Relaxed structures: Cd3Se2Te

Films of Cd3Se2Te with (10-10) faces were cut to different thicknesses. Each has the bulk's composition, and bare surfaces. The in-plane lattice was held at the bulk's, and all atoms relaxed.

The (10-10) surface of Cd3Se2Te (P63mc), 3.8 Å film, relaxed in r2SCAN (VASP):
12
Lattice="4.4412 0 0 0 21.7588 0 0 0 14.2709" pbc="T T F"
Te 0 11.985 5.949
Se 0 4.723 6.285
Se 0 19.177 6.286
Cd 2.221 10.626 6.877
Cd 2.221 3.557 7.036
Cd 2.221 17.985 6.984
Cd 0 14.437 7.235
Cd 0 7.106 7.287
Cd 0 21.506 7.394
Se 2.221 8.297 7.985
Se 2.221 15.602 7.986
Te 2.221 1.106 8.322

The (10-10) surface of Cd3Se2Te (P63mc), 3.8 Å film, relaxed in PBEsol (Quantum ESPRESSO):
12
Lattice="4.4042 0 0 0 21.5941 0 0 0 14.2709" pbc="T T F"
Te 0 11.901 5.955
Se 0 4.694 6.255
Se 0 19.029 6.267
Cd 2.202 10.539 6.886
Cd 2.202 3.531 7.015
Cd 2.202 17.845 6.985
Cd 0 7.048 7.286
Cd 0 14.328 7.256
Cd 0 21.336 7.384
Se 2.202 8.232 8.004
Se 2.202 15.491 8.016
Te 2.202 1.104 8.316

The (10-10) surface of Cd3Se2Te (P63mc), 7.6 Å film, relaxed in r2SCAN (VASP):
24
Lattice="4.4412 0 0 0 21.7588 0 0 0 18.0836" pbc="T T F"
Te 0 11.794 6.116
Se 0 4.721 6.256
Se 0 18.846 6.272
Cd 0 21.266 7.04
Cd 0 7.063 7.265
Cd 0 14.266 7.258
Cd 2.221 3.987 7.482
Cd 2.221 18.234 7.572
Te 2.221 1.048 7.676
Cd 2.221 11.053 7.656
Se 2.221 8.306 7.95
Se 2.221 15.524 7.959
Se 2.221 4.644 10.124
Se 2.221 19.185 10.133
Cd 2.221 0.174 10.428
Te 2.221 11.928 10.407
Cd 2.221 7.354 10.511
Cd 2.221 14.866 10.601
Cd 0 3.387 10.825
Cd 0 17.942 10.819
Cd 0 10.387 11.044
Se 0 7.966 11.812
Se 0 15.6 11.827
Te 0 0.915 11.967

The (10-10) surface of Cd3Se2Te (P63mc), 7.6 Å film, relaxed in PBEsol (Quantum ESPRESSO):
24
Lattice="4.4042 0 0 0 21.5941 0 0 0 18.0836" pbc="T T F"
Te 0 11.699 6.131
Se 0 4.669 6.275
Se 0 18.698 6.298
Cd 0 21.102 7.068
Cd 0 6.996 7.283
Cd 0 14.153 7.281
Cd 2.202 3.961 7.516
Cd 2.202 18.114 7.61
Te 2.202 1.048 7.698
Cd 2.202 10.975 7.673
Se 2.202 8.248 7.941
Se 2.202 15.415 7.959
Se 2.202 4.618 10.124
Se 2.202 19.045 10.142
Cd 2.202 0.178 10.411
Te 2.202 11.845 10.386
Cd 2.202 7.317 10.473
Cd 2.202 14.758 10.567
Cd 0 3.356 10.802
Cd 0 17.793 10.801
Cd 0 10.305 11.016
Se 0 7.901 11.786
Se 0 15.466 11.809
Te 0 0.902 11.953

The (10-10) surface of Cd3Se2Te (P63mc), 11.4 Å film, relaxed in r2SCAN (VASP):
36
Lattice="4.4412 0 0 0 21.7588 0 0 0 21.8963" pbc="T T F"
Te 0 11.758 5.989
Se 0 18.772 6.321
Se 0 4.635 6.36
Cd 0 21.217 6.978
Cd 0 14.205 7.184
Cd 0 7.009 7.266
Cd 2.221 11.003 7.524
Te 2.221 1.012 7.576
Cd 2.221 3.959 7.627
Cd 2.221 18.176 7.636
Se 2.221 8.28 7.908
Se 2.221 15.463 7.896
Cd 2.221 -0.001 10.245
Se 2.221 4.72 10.226
Se 2.221 19.076 10.195
Te 2.221 11.88 10.253
Cd 2.221 7.401 10.461
Cd 2.221 14.717 10.483
Cd 0 3.838 11.413
Cd 0 18.281 11.435
Te 0 1.001 11.643
Se 0 8.197 11.701
Cd 0 10.878 11.651
Se 0 15.6 11.67
Se 0 4.583 14
Se 0 19.159 13.988
Cd 0 7.296 14.26
Te 0 11.891 14.32
Cd 0 14.838 14.27
Cd 0 0.124 14.373
Cd 2.221 17.888 14.63
Cd 2.221 3.326 14.712
Cd 2.221 10.337 14.919
Se 2.221 15.515 15.537
Se 2.221 7.893 15.575
Te 2.221 0.879 15.907

The (10-10) surface of Cd3Se2Te (P63mc), 11.4 Å film, relaxed in PBEsol (Quantum ESPRESSO):
36
Lattice="4.4042 0 0 0 21.5941 0 0 0 21.8963" pbc="T T F"
Te 0 11.663 6.029
Se 0 4.588 6.396
Se 0 18.628 6.363
Cd 0 21.053 7.035
Cd 0 14.092 7.232
Cd 0 6.946 7.307
Te 2.202 1.016 7.615
Cd 2.202 10.924 7.563
Cd 2.202 3.935 7.673
Cd 2.202 18.049 7.682
Se 2.202 8.223 7.926
Se 2.202 15.354 7.92
Se 2.202 4.685 10.241
Se 2.202 18.931 10.212
Cd 2.202 21.588 10.249
Te 2.202 11.788 10.26
Cd 2.202 7.346 10.452
Cd 2.202 14.603 10.48
Cd 0 3.806 11.417
Cd 0 18.143 11.444
Te 0 0.991 11.637
Cd 0 10.791 11.648
Se 0 8.134 11.684
Se 0 15.482 11.655
Se 0 4.557 13.977
Se 0 19.02 13.97
Cd 0 7.252 14.214
Cd 0 14.732 14.223
Cd 0 0.127 14.333
Te 0 11.813 14.281
Cd 2.202 17.743 14.589
Cd 2.202 3.295 14.664
Cd 2.202 10.256 14.861
Se 2.202 7.831 15.533
Se 2.202 15.385 15.5
Te 2.202 0.866 15.867
